Relaxed structures: ScNi2

Hydrostatic pressure was applied to ScNi2. The atoms and the lattice relaxed at each pressure.

ScNi2 (Fd-3m), relaxed in r2SCAN+rVV10 (VASP):
{"group": "Fd-3m", "origin": 2, "cell": {"a": 6.834}, "sites": [["Ni", "16d", 0, 0, 0.5], ["Sc", "8a", 0.125, 0.125, 0.125]]}

ScNi2 (Fd-3m), at 2.5 GPa, relaxed in r2SCAN (VASP):
{"group": "Fd-3m", "origin": 2, "cell": {"a": 6.819}, "sites": [["Ni", "16d", 0, 0, 0.5], ["Sc", "8a", 0.125, 0.125, 0.125]]}

ScNi2 (Fd-3m), at 2.5 GPa, relaxed in PBEsol (VASP):
{"group": "Fd-3m", "origin": 2, "cell": {"a": 6.778}, "sites": [["Ni", "16d", 0, 0, 0.5], ["Sc", "8a", 0.125, 0.125, 0.125]]}

ScNi2 (Fd-3m), at 2.5 GPa, relaxed in LDA (GPAW):
{"group": "Fd-3m", "origin": 2, "cell": {"a": 6.699}, "sites": [["Ni", "16d", 0, 0, 0.5], ["Sc", "8a", 0.125, 0.125, 0.125]]}

ScNi2 (Fd-3m), at 2.5 GPa, relaxed in r2SCAN+rVV10 (VASP):
{"group": "Fd-3m", "origin": 2, "cell": {"a": 6.8}, "sites": [["Ni", "16d", 0, 0, 0.5], ["Sc", "8a", 0.125, 0.125, 0.125]]}

ScNi2 (Fd-3m), at 2.5 GPa, relaxed in AM05 (SIESTA):
{"group": "Fd-3m", "origin": 2, "cell": {"a": 6.768}, "sites": [["Ni", "16d", 0, 0, 0.5], ["Sc", "8a", 0.125, 0.125, 0.125]]}

ScNi2 (Fd-3m), at 5 GPa, relaxed in r2SCAN (VASP):
{"group": "Fd-3m", "origin": 2, "cell": {"a": 6.786}, "sites": [["Ni", "16d", 0, 0, 0.5], ["Sc", "8a", 0.125, 0.125, 0.125]]}

ScNi2 (Fd-3m), at 5 GPa, relaxed in PBEsol (VASP):
{"group": "Fd-3m", "origin": 2, "cell": {"a": 6.746}, "sites": [["Ni", "16d", 0, 0, 0.5], ["Sc", "8a", 0.125, 0.125, 0.125]]}

ScNi2 (Fd-3m), at 5 GPa, relaxed in LDA (GPAW):
{"group": "Fd-3m", "origin": 2, "cell": {"a": 6.67}, "sites": [["Ni", "16d", 0, 0, 0.5], ["Sc", "8a", 0.125, 0.125, 0.125]]}

ScNi2 (Fd-3m), at 5 GPa, relaxed in r2SCAN+rVV10 (VASP):
{"group": "Fd-3m", "origin": 2, "cell": {"a": 6.767}, "sites": [["Ni", "16d", 0, 0, 0.5], ["Sc", "8a", 0.125, 0.125, 0.125]]}

ScNi2 (Fd-3m), at 5 GPa, relaxed in AM05 (SIESTA):
{"group": "Fd-3m", "origin": 2, "cell": {"a": 6.735}, "sites": [["Ni", "16d", 0, 0, 0.5], ["Sc", "8a", 0.125, 0.125, 0.125]]}

ScNi2 (Fd-3m), at 10 GPa, relaxed in r2SCAN (VASP):
{"group": "Fd-3m", "origin": 2, "cell": {"a": 6.725}, "sites": [["Ni", "16d", 0, 0, 0.5], ["Sc", "8a", 0.125, 0.125, 0.125]]}

ScNi2 (Fd-3m), at 10 GPa, relaxed in PBEsol (VASP):
{"group": "Fd-3m", "origin": 2, "cell": {"a": 6.686}, "sites": [["Ni", "16d", 0, 0, 0.5], ["Sc", "8a", 0.125, 0.125, 0.125]]}

ScNi2 (Fd-3m), at 10 GPa, relaxed in LDA (GPAW):
{"group": "Fd-3m", "origin": 2, "cell": {"a": 6.616}, "sites": [["Ni", "16d", 0, 0, 0.5], ["Sc", "8a", 0.125, 0.125, 0.125]]}

ScNi2 (Fd-3m), at 10 GPa, relaxed in r2SCAN+rVV10 (VASP):
{"group": "Fd-3m", "origin": 2, "cell": {"a": 6.708}, "sites": [["Ni", "16d", 0, 0, 0.5], ["Sc", "8a", 0.125, 0.125, 0.125]]}

ScNi2 (Fd-3m), at 10 GPa, relaxed in AM05 (SIESTA):
{"group": "Fd-3m", "origin": 2, "cell": {"a": 6.67}, "sites": [["Ni", "16d", 0, 0, 0.5], ["Sc", "8a", 0.125, 0.125, 0.125]]}
